Relaxed structures: HfZrC

Films of HfZrC with (11-20) faces were cut to different thicknesses. Each has the bulk's composition, and bare surfaces. The in-plane lattice was held at the bulk's, and all atoms relaxed.

The (11-20) surface of HfZrC (P3m1), 4.9 Å film, relaxed in r2SCAN:
9
Lattice="5.3835 0 0 0 5.72 0 0 0 16.2703" pbc="T T F"
Zr 2.953 0.821 6.552
Hf 5.308 2.997 6.617
C 4.15 4.773 6.611
C 4.145 1.893 8.135
Zr 2.75 3.815 8.135
Hf 0.08 5.71 8.135
Zr 2.953 0.821 9.718
Hf 5.308 2.997 9.654
C 4.15 4.773 9.659

The (11-20) surface of HfZrC (P3m1), 4.9 Å film, relaxed in PBEsol:
9
Lattice="5.3356 0 0 0 5.6642 0 0 0 16.2703" pbc="T T F"
Zr 2.915 0.824 6.581
Hf 5.277 2.956 6.635
C 4.109 4.724 6.617
C 4.101 1.879 8.135
Zr 2.737 3.774 8.135
Hf 0.075 5.658 8.135
Hf 5.277 2.956 9.635
Zr 2.915 0.824 9.69
C 4.109 4.724 9.653

The (11-20) surface of HfZrC (P3m1), 6.5 Å film, relaxed in r2SCAN:
12
Lattice="5.3835 0 0 0 5.72 0 0 0 17.9054" pbc="T T F"
Zr 2.956 0.805 6.51
Hf 5.334 3.024 6.59
C 4.144 4.773 6.613
C 4.141 1.898 8.047
Zr 2.795 3.812 8.171
Hf 0.033 5.708 8.192
Zr 2.795 0.952 9.735
Hf 0.033 2.848 9.713
C 4.141 4.758 9.859
Hf 5.334 0.164 11.315
C 4.144 1.913 11.293
Zr 2.956 3.665 11.395

The (11-20) surface of HfZrC (P3m1), 6.5 Å film, relaxed in PBEsol:
12
Lattice="5.3356 0 0 0 5.6642 0 0 0 17.9054" pbc="T T F"
Zr 2.929 0.819 6.539
Hf 5.287 2.972 6.614
C 4.105 4.727 6.613
C 4.1 1.879 8.081
Zr 2.778 3.771 8.173
Hf 0.032 5.656 8.19
Zr 2.778 0.939 9.733
Hf 0.032 2.824 9.716
C 4.1 4.711 9.824
Hf 5.287 0.14 11.291
C 4.105 1.895 11.292
Zr 2.929 3.651 11.366

The (11-20) surface of HfZrC (P3m1), 8.2 Å film, relaxed in r2SCAN:
15
Lattice="5.3835 0 0 0 5.72 0 0 0 19.5405" pbc="T T F"
Zr 2.955 0.804 6.509
Hf 5.343 3.029 6.59
C 4.158 4.781 6.628
C 4.146 1.897 8.029
Zr 2.774 3.807 8.151
Hf 0.06 5.711 8.184
Zr 2.862 0.938 9.77
Hf 5.343 2.866 9.77
C 4.124 4.758 9.77
Zr 2.774 3.807 11.39
Hf 0.06 5.711 11.357
C 4.146 1.897 11.512
C 4.158 4.781 12.912
Zr 2.955 0.804 13.032
Hf 5.343 3.029 12.951

The (11-20) surface of HfZrC (P3m1), 8.2 Å film, relaxed in PBEsol:
15
Lattice="5.3356 0 0 0 5.6642 0 0 0 19.5405" pbc="T T F"
Zr 2.922 0.816 6.55
Hf 5.299 2.978 6.622
C 4.117 4.732 6.639
C 4.103 1.88 8.076
Zr 2.757 3.772 8.155
Hf 0.06 5.656 8.184
Zr 2.837 0.926 9.77
Hf 5.302 2.839 9.77
C 4.088 4.711 9.77
Zr 2.757 3.772 11.385
Hf 0.06 5.656 11.356
C 4.103 1.88 11.464
Hf 5.299 2.978 12.919
C 4.117 4.732 12.902
Zr 2.922 0.816 12.99
